Computed properties of KGdSeS (P2/m)

KGdSeS was built from KGdS2 (R-3m) by making a 1 + 1 superlattice of S and Se (10-10) planes.

How was it computed?
PBEsol: plane-wave DFT (VASP), gave the structure
HSE06: hybrid DFT (VASP), at the PBEsol geometry
SevenNet-0: machine-learned potential, relaxed for itself

Computing times, on virtual CPUs of a shared AMD EPYC server
Method | k-points | One run
PBEsol (VASP) | 6×4×4 | 9.1 min on 16 CPUs
mBEEF (VASP) | 6×4×4 | 4.2 min on 12 CPUs
r2SCAN (VASP) | 6×4×4 | 25 min on 12 CPUs
HSE06 (VASP) | 4×2×2 | 43 min on 16 CPUs
TPSSh (VASP) | 4×2×2 | 54 min on 16 CPUs
SevenNet-0 | n/a | under 1 s on 1 CPU
One run is the wall time to compute the 8-atom cell from scratch, at fixed geometry with those k-points, plus any analysis of its bands, orbitals and charges, which differs between methods. Semilocal runs correct the energies, forces and stresses of TPSSh (VASP) for a coarse k-mesh, and a single run's time leaves them out.

The formation energy's elemental references include the S8 molecule. PBEsol: Without U the 4f levels lie too near the Fermi level. HSE06: An open 4f shell can settle in one of several states. The spins were started parallel, and another order may lie lower.

What does the calculation predict?
Property | Method and value
Band gap (eV) | PBEsol gives 1.53, HSE06 gives 2.59
Formation energy (eV/atom) | PBEsol gives −1.829, SevenNet-0 gives −1.835
Spin moment per atom (μB) | PBEsol gives 1.75, HSE06 gives 1.75
Volume per atom (Å³) | PBEsol gives 27.23, SevenNet-0 gives 28.67
Bulk modulus (GPa) | SevenNet-0 gives 36
Harmonic-mean hole mass (m_e) | PBEsol gives 0.42

In PBEsol the valence edge is mainly Se p and S p; the conduction edge is mainly Gd f.

What is known of its stability?
At 0 K, SevenNet-0 finds no imaginary vibration in a supercell of 16 atoms.

Where are the atoms?
The crystal is monoclinic (P2/m). Its primitive cell in fractional coordinates:
a, b, c = 4.118, 7.13, 7.792 Å; α, β, γ = 107.8°, 90°, 90°
Se 0 0.7625 0.2851
Se 0 0.2375 0.7149
S 0.5 0.2671 0.3048
S 0.5 0.7329 0.6952
K 0 0 0
K 0.5 0.5 0
Gd 0 0.5 0.5
Gd 0.5 0 0.5